Cubic MgPdAgIn from first principles

This crystal was built from MgIrAgIn (F-43m) by replacing Ir by Pd.

Method
The geometry is from r2SCAN (our DFT code, 500 eV cutoff) under symmetry constraints. Values from the hybrid HSE06 (our DFT code) and PBEsol (our DFT code) follow a separate relaxation.

Computing times, on virtual CPUs of a shared Intel Xeon server
Method | k-points | One run
r2SCAN (our DFT code) | 10×10×10 | 58 s on 1 CPU
PBEsol (our DFT code) | 10×10×10 | 32 s on 1 CPU
MS-B86bl (VASP) | 10×10×10 | not given
SCAN (GPAW) | 10×10×10 | not given
HSE06 (our DFT code) | 8×8×8 | 71 s on 4 CPUs
One run is the wall time to compute the 4-atom cell from scratch, at fixed geometry with those k-points, plus any analysis of its bands, orbitals and charges, which differs between methods.

The plasma energy is the unscreened one, from the bands' slopes on the Fermi surface, which was sampled on a fine grid of its own, and not on the k-mesh. It is not the plasmon's energy, which is shifted by transitions between bands. Among metals that have been measured, Drude fits to optical data mostly come within 10% of such values for simple and noble metals. They are up to about 40% lower for transition metals and their compounds, and lower still for strongly correlated ones. The resistivity is only the part that phonons cause in a perfect, ordered crystal, by the Boltzmann equation with harmonic phonons and no thermal expansion. In tests, half of 74 compounds measured 1.1 to 2 times r2SCAN's value, or 1.2 to 2.1 times PBEsol's, in part from their defects. A quarter measured more, carbides often several times as much, and a few about a third less than was computed. HSE06 tends to make a metal's bands too wide and its moments too large, so a GGA is often nearer to measurement.

Properties
Method | Formation energy (eV/atom) | Volume per atom (Å³) | Resistivity from phonons at 300 K (mean over directions), in μΩ cm | Drude plasma energy (mean over directions), in eV
r2SCAN | −0.434 | 17.55 | 6.23 | 8.16
HSE06 | −0.525 | 17.72 | n/a | n/a
PBEsol | −0.433 | 17.23 | 6.35 | 8.03

It has no band gap in r2SCAN. It has none in HSE06 either.

Stability
At 0 K, r2SCAN finds no imaginary vibration in a supercell of 256 atoms.

Structure
The crystal is cubic (F-43m). Its primitive cell in POSCAR format:
MgPdAgIn
1.0
0 3.2743 3.2743
3.2743 0 3.2743
3.2743 3.2743 0
Mg Ag In Pd
1 1 1 1
Direct
0 0 0
0.25 0.25 0.25
0.5 0.5 0.5
0.75 0.75 0.75